Crystal record: RuCo3Ni (Imm2)

This crystal was built from IrCo3Ni (Imm2; itself made from Co by substitution) by replacing Ir by Ru.

How was it computed?
PBEsol: plane-wave DFT (our DFT code), gave the structure
MACE-MPA-0: machine-learned potential, relaxed for itself
r2SCAN: meta-GGA DFT (VASP), at the PBEsol geometry

Computing times, on virtual CPUs of a shared AMD EPYC server
Method | k-points | One run
PBEsol (our DFT code) | 12×9×3 | 2.3 min on 1 CPU
r2SCAN (VASP) | 12×9×3 | not given
MACE-MPA-0 | n/a | under 1 s on 1 CPU
PBEsol+DMFT (w2dynamics) | 14×14×14 | not given
One run is the wall time to compute the 10-atom cell from scratch, at fixed geometry with those k-points, plus any analysis of its bands, orbitals and charges, which differs between methods. DMFT's k-points and times are for primitive cells, which can have fewer atoms, and one run covers its bands and all the iterations of its loop.

The density of states is a broadened average over interpolated bands, and can be 20% or more from the value at the Fermi level itself. Bulk RuCo3Ni was computed with one antiparallel order, which can lower its symmetry. At its relaxed geometry under PBEsol, the parallel order ends within 15 meV per magnetic atom, so the true order is left open.

Where are the atoms?
The crystal is orthorhombic, Imm2 (No. 44), with a = 2.514 Å, b = 3.503 Å, c = 12.433 Å. Its sites are Co 2a (0, 0, 0.0047), 2a (0, 0, 0.6017), 2a (0, 0, 0.7975); Ni 2a (0, 0, 0.1971); Ru 2a (0, 0, 0.3990).

What does the calculation predict?
Property | Method and value
Formation energy (eV/atom) | PBEsol gives 0.099, MACE-MPA-0 gives 0.120
Volume per atom (Å³) | PBEsol gives 10.95, MACE-MPA-0 gives 11.67
Bulk modulus (GPa) | MACE-MPA-0 gives 214
Density of states within 0.4 eV of E_F (states/eV per atom) | PBEsol gives 1.34, r2SCAN gives 1.09

It has no band gap in PBEsol, and the states at the Fermi level are mainly Co d. The hybrid HSE06 in our DFT code has no result, as its electronic state failed the program's own checks. The hybrid HISS in our DFT code has no result, as its electronic state failed the program's own checks. Dynamical mean-field theory (PBEsol+DMFT in w2dynamics; U = 7.3 eV and J = 0.88 eV on Co d; U = 8.5 eV and J = 0.93 eV on Ni d; U = 4.7 eV and J = 0.62 eV on Ru d) describes the paramagnet at 600 K. Such results depend on U and J. The paramagnet is a Fermi liquid. It has a mass enhancement of 1.9 and unscreened d moments of up to 0.8 μB.

What is known of its stability?
At 0 K, MACE-MPA-0 finds no imaginary vibration in a supercell of 80 atoms. In PBEsol it is unstable against its elements.